Ti3AlCN (P-3m1)

The starting structure is a calculated one from the Open Quantum Materials Database.

Structure relaxed by r2SCAN in our DFT code. Relaxed separately: PBEsol (our DFT code).

Computing times, on virtual CPUs of a shared AMD EPYC server
Method | k-points | One run
r2SCAN (our DFT code) | 11×11×2 | 28 s on 1 CPU
PBEsol (our DFT code) | 11×11×2 | 17 s on 1 CPU
SCAN+rVV10 (VASP) | 11×11×2 | not given
r2SCAN+SOC (our DFT code) | 11×11×2 | 79 s on 1 CPU
HSE06 (our DFT code) | 10×10×2 | 47 s on 4 CPUs
HISS (our DFT code) | 10×10×2 | 58 s on 4 CPUs
One run is the wall time to compute the 12-atom cell from scratch, at fixed geometry with those k-points, plus any analysis of its bands, orbitals and charges, which differs between methods.

The formation energy's elemental references include diamond-cubic C. The resistivity is only the part that phonons cause in a perfect, ordered crystal, by the Boltzmann equation with harmonic phonons and no thermal expansion. In tests, half of 74 compounds measured 1.1 to 2 times r2SCAN's value, or 1.2 to 2.1 times PBEsol's, in part from their defects. A quarter measured more, carbides often several times as much, and a few about a third less than was computed. The mean over directions is the inverse of the mean conductivity, and is near a polycrystal's value.

The crystal is trigonal (P-3m1). Its primitive cell in extended XYZ format, in Å:
12
Lattice="3.0346 0 0 -1.5173 2.628 0 0 0 18.4816" pbc="T T T"
C 0 1.752 10.536
C 1.517 0.876 7.946
N 0 1.752 17.241
N 1.517 0.876 1.241
Al 0 0 4.569
Al 0 0 13.913
Ti 0 0 0
Ti 0 0 9.241
Ti 0 1.752 2.33
Ti 1.517 0.876 16.152
Ti 0 1.752 6.856
Ti 1.517 0.876 11.625

Property | r2SCAN | PBEsol
Formation energy (eV/atom) | −1.216 | −1.172
Volume per atom (Å³) | 12.28 | 12.07
Resistivity from phonons at 300 K (mean over directions), in μΩ cm | 49.3 | 38.9
Bulk modulus (GPa) | n/a | 176

It has no band gap in r2SCAN, and the states at the Fermi level are mainly Ti d. It has none in HSE06 or HISS either.

A sample of this composition has been made, with a cell that fits P63/mmc (Ganguly, 2006).

At 0 K, r2SCAN finds no imaginary vibration in a supercell of 600 atoms.